Relaxed structures: GeS2

The crystal structure of GeS2 was changed from P3121 to octahedral (1T), trigonal prismatic (2H) or pyrite. The composition was held, and the atoms and the lattice relaxed within each structure's symmetry.

GeS2 (P3121), relaxed in r2SCAN+D3(BJ) (VASP):
{"group": "P3_121", "cell": {"a": 5.807, "c": 6.969}, "sites": [["Ge", "3a", 0, 0.4525, "2/3"], ["S", "6c", 0.0384, 0.6787, 0.3994]]}

GeS2 (P3121), relaxed in rev-vdW-DF2 (VASP):
{"group": "P3_121", "cell": {"a": 5.818, "c": 7.011}, "sites": [["Ge", "3a", 0, 0.4521, "2/3"], ["S", "6c", 0.0329, 0.6756, 0.3963]]}

GeS2 (P3121), relaxed in LDA (SIESTA):
{"group": "P3_121", "cell": {"a": 5.702, "c": 6.927}, "sites": [["Ge", "3a", 0, 0.4514, "2/3"], ["S", "6c", 0.0206, 0.6688, 0.3901]]}

GeS2 (P-3m1), relaxed in r2SCAN+D3(BJ) (VASP):
{"group": "P-3m1", "cell": {"a": 3.405, "c": 5.862}, "sites": [["Ge", "1a", 0, 0, 0], ["S", "2d", "1/3", "2/3", 0.2351]]}

GeS2 (P-3m1), relaxed in rev-vdW-DF2 (VASP):
{"group": "P-3m1", "cell": {"a": 3.432, "c": 5.808}, "sites": [["Ge", "1a", 0, 0, 0], ["S", "2d", "1/3", "2/3", 0.2409]]}

GeS2 (P-3m1), relaxed in LDA (SIESTA):
{"group": "P-3m1", "cell": {"a": 3.409, "c": 5.598}, "sites": [["Ge", "1a", 0, 0, 0], ["S", "2d", "1/3", "2/3", 0.251]]}

GeS2 (P63/mmc), unstable to distortion according to a learned potential, relaxed in r2SCAN+D3(BJ) (VASP) (doubtful):
{"group": "P6_3/mmc", "cell": {"a": 3.38, "c": 11.276}, "sites": [["Ge", "2c", "1/3", "2/3", 0.25], ["S", "4f", "1/3", "2/3", 0.6162]]}

GeS2 (P63/mmc), unstable to distortion according to a learned potential, relaxed in rev-vdW-DF2 (VASP):
{"group": "P6_3/mmc", "cell": {"a": 3.45, "c": 10.795}, "sites": [["Ge", "2c", "1/3", "2/3", 0.25], ["S", "4f", "1/3", "2/3", 0.6077]]}

GeS2 (P63/mmc), unstable to distortion according to a learned potential, relaxed in LDA (SIESTA) (doubtful: it relaxed to a cell whose proportions differ from the given one's by over 8%):
{"group": "P6_3/mmc", "cell": {"a": 3.439, "c": 10.425}, "sites": [["Ge", "2c", "1/3", "2/3", 0.25], ["S", "4f", "1/3", "2/3", 0.6013]]}

GeS2 (Pa-3), relaxed in r2SCAN+D3(BJ) (VASP):
{"group": "Pa-3", "cell": {"a": 5.948}, "sites": [["Ge", "4a", 0, 0, 0], ["S", "8c", 0.1515, 0.6515, 0.8485]]}

GeS2 (Pa-3), relaxed in rev-vdW-DF2 (VASP):
{"group": "Pa-3", "cell": {"a": 6.021}, "sites": [["Ge", "4a", 0, 0, 0], ["S", "8c", 0.1489, 0.6489, 0.8511]]}

GeS2 (Pa-3), relaxed in LDA (SIESTA):
{"group": "Pa-3", "cell": {"a": 5.983}, "sites": [["Ge", "4a", 0, 0, 0], ["S", "8c", 0.1452, 0.6452, 0.8548]]}
